Relaxed structures: Ga5PSb4

In Ga5PSb4, one Ga atom in 20 (next to 4 Sb) was replaced by Si, Ge or Sn. All runs used one cell of 40 atoms, in which the atoms and the lattice relaxed.

Ga5PSb4 (I-4), relaxed in r2SCAN+D3(BJ):
{"group": "I-4", "cell": {"a": 9.411, "c": 5.961}, "sites": [["Ga", "2b", 0, 0, 0.5], ["Ga", "8g", 0.0925, 0.6865, 0.0236], ["P", "2c", 0, 0.5, 0.25], ["Sb", "8g", 0.1008, 0.2057, 0.7503]]}

Si substituting for Ga (next to 4 Sb) in Ga5PSb4 (I-4), 1 in 20, relaxed in r2SCAN:
{"group": "I-4", "cell": {"a": 13.416, "c": 12.019}, "sites": [["Ga", "2a", 0, 0, 0], ["Ga", "2c", 0, 0.5, 0.25], ["Ga", "2d", 0, 0.5, 0.75], ["Ga", "8g", 0.1084, 0.2037, 0.2395], ["Ga", "8g", 0.1093, 0.7028, 0.9874], ["Ga", "8g", 0.1118, 0.7026, 0.4862], ["Ga", "8g", 0.1126, 0.2021, 0.7383], ["P", "8g", 0.2482, 0.751, 0.8736], ["Sb", "8g", 0.0512, 0.8479, 0.6232], ["Sb", "8g", 0.0522, 0.3477, 0.3761], ["Sb", "8g", 0.0523, 0.8466, 0.1246], ["Sb", "8g", 0.0535, 0.3466, 0.8736], ["Si", "2b", 0, 0, 0.5]]}

Si substituting for Ga (next to 4 Sb) in Ga5PSb4 (I-4), 1 in 20, relaxed in PBEsol:
{"group": "I-4", "cell": {"a": 13.366, "c": 11.977}, "sites": [["Ga", "2a", 0, 0, 0], ["Ga", "2c", 0, 0.5, 0.25], ["Ga", "2d", 0, 0.5, 0.75], ["Ga", "8g", 0.1084, 0.2037, 0.2395], ["Ga", "8g", 0.1092, 0.7027, 0.9871], ["Ga", "8g", 0.1121, 0.7027, 0.4858], ["Ga", "8g", 0.1127, 0.202, 0.7379], ["P", "8g", 0.2479, 0.751, 0.8735], ["Sb", "8g", 0.0514, 0.8477, 0.6232], ["Sb", "8g", 0.0523, 0.3477, 0.3763], ["Sb", "8g", 0.0525, 0.8465, 0.1246], ["Sb", "8g", 0.0538, 0.3465, 0.8735], ["Si", "2b", 0, 0, 0.5]]}

Si substituting for Ga (next to 4 Sb) in Ga5PSb4 (I-4), 1 in 20, relaxed in r2SCAN+D3(BJ):
{"group": "I-4", "cell": {"a": 13.346, "c": 11.957}, "sites": [["Ga", "2a", 0, 0, 0], ["Ga", "2c", 0, 0.5, 0.25], ["Ga", "2d", 0, 0.5, 0.75], ["Ga", "8g", 0.1085, 0.2037, 0.2395], ["Ga", "8g", 0.1093, 0.7027, 0.9873], ["Ga", "8g", 0.1119, 0.7026, 0.4861], ["Ga", "8g", 0.1126, 0.2021, 0.7381], ["P", "8g", 0.2481, 0.7509, 0.8737], ["Sb", "8g", 0.0513, 0.8477, 0.6233], ["Sb", "8g", 0.0523, 0.3476, 0.3761], ["Sb", "8g", 0.0524, 0.8466, 0.1246], ["Sb", "8g", 0.0536, 0.3465, 0.8736], ["Si", "2b", 0, 0, 0.5]]}

Ge substituting for Ga (next to 4 Sb) in Ga5PSb4 (I-4), 1 in 20, relaxed in r2SCAN:
{"group": "I-4", "cell": {"a": 13.428, "c": 12.031}, "sites": [["Ga", "2a", 0, 0, 0], ["Ga", "2c", 0, 0.5, 0.25], ["Ga", "2d", 0, 0.5, 0.75], ["Ga", "8g", 0.109, 0.2041, 0.2385], ["Ga", "8g", 0.1099, 0.703, 0.9877], ["Ga", "8g", 0.1113, 0.702, 0.4865], ["Ga", "8g", 0.1126, 0.2027, 0.7389], ["Ge", "2b", 0, 0, 0.5], ["P", "8g", 0.2491, 0.7507, 0.8744], ["Sb", "8g", 0.0522, 0.8447, 0.626], ["Sb", "8g", 0.0523, 0.8468, 0.1246], ["Sb", "8g", 0.0525, 0.3475, 0.3757], ["Sb", "8g", 0.0528, 0.3467, 0.8742]]}

Ge substituting for Ga (next to 4 Sb) in Ga5PSb4 (I-4), 1 in 20, relaxed in PBEsol:
{"group": "I-4", "cell": {"a": 13.378, "c": 11.99}, "sites": [["Ga", "2a", 0, 0, 0], ["Ga", "2c", 0, 0.5, 0.25], ["Ga", "2d", 0, 0.5, 0.75], ["Ga", "8g", 0.109, 0.2041, 0.2384], ["Ga", "8g", 0.1098, 0.703, 0.9874], ["Ga", "8g", 0.1115, 0.702, 0.4861], ["Ga", "8g", 0.1128, 0.2026, 0.7386], ["Ge", "2b", 0, 0, 0.5], ["P", "8g", 0.2488, 0.7508, 0.8743], ["Sb", "8g", 0.0523, 0.8444, 0.6261], ["Sb", "8g", 0.0525, 0.8466, 0.1246], ["Sb", "8g", 0.0527, 0.3475, 0.3759], ["Sb", "8g", 0.0531, 0.3466, 0.8741]]}

Ge substituting for Ga (next to 4 Sb) in Ga5PSb4 (I-4), 1 in 20, relaxed in r2SCAN+D3(BJ):
{"group": "I-4", "cell": {"a": 13.357, "c": 11.968}, "sites": [["Ga", "2a", 0, 0, 0], ["Ga", "2c", 0, 0.5, 0.25], ["Ga", "2d", 0, 0.5, 0.75], ["Ga", "8g", 0.1091, 0.2041, 0.2384], ["Ga", "8g", 0.1099, 0.703, 0.9876], ["Ga", "8g", 0.1113, 0.702, 0.4864], ["Ga", "8g", 0.1126, 0.2027, 0.7388], ["Ge", "2b", 0, 0, 0.5], ["P", "8g", 0.249, 0.7507, 0.8745], ["Sb", "8g", 0.0523, 0.8446, 0.6261], ["Sb", "8g", 0.0524, 0.8467, 0.1246], ["Sb", "8g", 0.0526, 0.3474, 0.3757], ["Sb", "8g", 0.0529, 0.3467, 0.8742]]}

Sn substituting for Ga (next to 4 Sb) in Ga5PSb4 (I-4), 1 in 20, relaxed in r2SCAN:
{"group": "I-4", "cell": {"a": 13.476, "c": 12.072}, "sites": [["Ga", "2a", 0, 0, 0], ["Ga", "2c", 0, 0.5, 0.25], ["Ga", "2d", 0, 0.5, 0.75], ["Ga", "8g", 0.1098, 0.2056, 0.236], ["Ga", "8g", 0.1103, 0.7002, 0.4863], ["Ga", "8g", 0.111, 0.7034, 0.9882], ["Ga", "8g", 0.1135, 0.2041, 0.7412], ["P", "8g", 0.2495, 0.7499, 0.3756], ["Sb", "8g", 0.0515, 0.3473, 0.8757], ["Sb", "8g", 0.0523, 0.8469, 0.1243], ["Sb", "8g", 0.0532, 0.3473, 0.3749], ["Sb", "8g", 0.0543, 0.8373, 0.6326], ["Sn", "2b", 0, 0, 0.5]]}

Sn substituting for Ga (next to 4 Sb) in Ga5PSb4 (I-4), 1 in 20, relaxed in PBEsol:
{"group": "I-4", "cell": {"a": 13.424, "c": 12.029}, "sites": [["Ga", "2a", 0, 0, 0], ["Ga", "2c", 0, 0.5, 0.25], ["Ga", "2d", 0, 0.5, 0.75], ["Ga", "8g", 0.1098, 0.2056, 0.2359], ["Ga", "8g", 0.1104, 0.7002, 0.4859], ["Ga", "8g", 0.1109, 0.7035, 0.9878], ["Ga", "8g", 0.1137, 0.2041, 0.741], ["P", "8g", 0.2496, 0.7498, 0.3756], ["Sb", "8g", 0.0517, 0.3472, 0.8757], ["Sb", "8g", 0.0524, 0.8468, 0.1244], ["Sb", "8g", 0.0535, 0.3473, 0.375], ["Sb", "8g", 0.0544, 0.8368, 0.6329], ["Sn", "2b", 0, 0, 0.5]]}

Sn substituting for Ga (next to 4 Sb) in Ga5PSb4 (I-4), 1 in 20, relaxed in r2SCAN+D3(BJ):
{"group": "I-4", "cell": {"a": 13.405, "c": 12.01}, "sites": [["Ga", "2a", 0, 0, 0], ["Ga", "2c", 0, 0.5, 0.25], ["Ga", "2d", 0, 0.5, 0.75], ["Ga", "8g", 0.1098, 0.2056, 0.2359], ["Ga", "8g", 0.1103, 0.7002, 0.4862], ["Ga", "8g", 0.111, 0.7034, 0.9881], ["Ga", "8g", 0.1135, 0.2041, 0.7412], ["P", "8g", 0.2495, 0.7499, 0.3757], ["Sb", "8g", 0.0515, 0.3473, 0.8758], ["Sb", "8g", 0.0523, 0.8469, 0.1244], ["Sb", "8g", 0.0533, 0.3472, 0.3749], ["Sb", "8g", 0.0544, 0.8371, 0.6328], ["Sn", "2b", 0, 0, 0.5]]}
